Relaxed structures: Pd3Se4

In Pd3Se4, every Pd atom was replaced by Ni or Pt. Each began in the structure of Pd3Se4, and the atoms and the lattice relaxed within its symmetry.

Pd3Se4 (C2/m), relaxed in HSE12s:
{"group": "C2/m", "cell": {"a": 12.896, "b": 3.827, "c": 6.323, "beta": 119.26}, "sites": [["Pd", "2a", 0, 0, 0], ["Pd", "4i", 0.2401, 0.5, 0.7194], ["Se", "4i", 0.1195, 0, 0.4561], ["Se", "4i", 0.1408, 0.5, 0.9845]]}

Ni3Se4 (C2/m), relaxed in r2SCAN:
{"group": "C2/m", "cell": {"a": 12.069, "b": 3.626, "c": 6.147, "beta": 120.1}, "sites": [["Ni", "2a", 0, 0, 0], ["Ni", "4i", 0.2409, 0.5, 0.7215], ["Se", "4i", 0.1207, 0, 0.4561], ["Se", "4i", 0.1351, 0.5, 0.9757]]}

Ni3Se4 (C2/m), relaxed in HSE06:
{"group": "C2/m", "cell": {"a": 12.055, "b": 3.622, "c": 6.084, "beta": 119.98}, "sites": [["Ni", "2a", 0, 0, 0], ["Ni", "4i", 0.2418, 0.5, 0.7631], ["Se", "4i", 0.1208, 0, 0.7872], ["Se", "4i", 0.1368, 0.5, 0.2971]]}

Ni3Se4 (C2/m), relaxed in HSE12s:
{"group": "C2/m", "cell": {"a": 12.143, "b": 3.699, "c": 5.976, "beta": 119.34}, "sites": [["Ni", "2a", 0, 0, 0], ["Ni", "4i", 0.2404, 0.5, 0.7246], ["Se", "4i", 0.1252, 0, 0.4499], ["Se", "4i", 0.1342, 0.5, 0.97]]}

Pt3Se4 (C2/m), relaxed in PBEsol:
{"group": "C2/m", "cell": {"a": 12.507, "b": 3.93, "c": 6.349, "beta": 118.78}, "sites": [["Pt", "2a", 0, 0, 0], ["Pt", "4i", 0.2355, 0.5, 0.7183], ["Se", "4i", 0.1199, 0, 0.459], ["Se", "4i", 0.1388, 0.5, 0.9877]]}

Pt3Se4 (C2/m), relaxed in HSE06:
{"group": "C2/m", "cell": {"a": 13.006, "b": 3.906, "c": 6.309, "beta": 118.87}, "sites": [["Pt", "2a", 0, 0, 0], ["Pt", "4i", 0.2385, 0.5, 0.7541], ["Se", "4i", 0.1256, 0, 0.7949], ["Se", "4i", 0.1403, 0.5, 0.2948]]}

Pt3Se4 (C2/m), relaxed in HSE12s:
{"group": "C2/m", "cell": {"a": 13.012, "b": 3.893, "c": 6.285, "beta": 118.37}, "sites": [["Pt", "2a", 0, 0, 0], ["Pt", "4i", 0.2388, 0.5, 0.7537], ["Se", "4i", 0.1267, 0, 0.7978], ["Se", "4i", 0.1406, 0.5, 0.2959]]}

Ni3Se4 (C2/m), held on the lattice of Pd3Se4, relaxed in r2SCAN:
{"group": "C2/m", "cell": {"a": 12.857, "b": 3.835, "c": 6.397, "beta": 118.92}, "sites": [["Ni", "2a", 0, 0, 0], ["Ni", "4i", 0.2405, 0.5, 0.7232], ["Se", "4i", 0.1342, 0, 0.4548], ["Se", "4i", 0.1381, 0.5, 0.9813]]}

Ni3Se4 (C2/m), held on the lattice of Pd3Se4, relaxed in PBEsol:
{"group": "C2/m", "cell": {"a": 12.401, "b": 3.844, "c": 6.349, "beta": 118.95}, "sites": [["Ni", "2a", 0, 0, 0], ["Ni", "4i", 0.2416, 0.5, 0.7269], ["Se", "4i", 0.1339, 0, 0.4618], ["Se", "4i", 0.1375, 0.5, 0.9816]]}

Ni3Se4 (C2/m), held on the lattice of Pd3Se4, relaxed in HSE06:
{"group": "C2/m", "cell": {"a": 12.838, "b": 3.833, "c": 6.343, "beta": 119.21}, "sites": [["Ni", "2a", 0, 0, 0], ["Ni", "4i", 0.2392, 0.5, 0.723], ["Se", "4i", 0.1336, 0, 0.4457], ["Se", "4i", 0.1415, 0.5, 0.9843]]}

Ni3Se4 (C2/m), held on the lattice of Pd3Se4, relaxed in HSE12s:
{"group": "C2/m", "cell": {"a": 12.904, "b": 3.826, "c": 6.323, "beta": 119.26}, "sites": [["Ni", "2a", 0, 0, 0], ["Ni", "4i", 0.2391, 0.5, 0.7276], ["Se", "4i", 0.1332, 0, 0.4362], ["Se", "4i", 0.1402, 0.5, 0.9765]]}
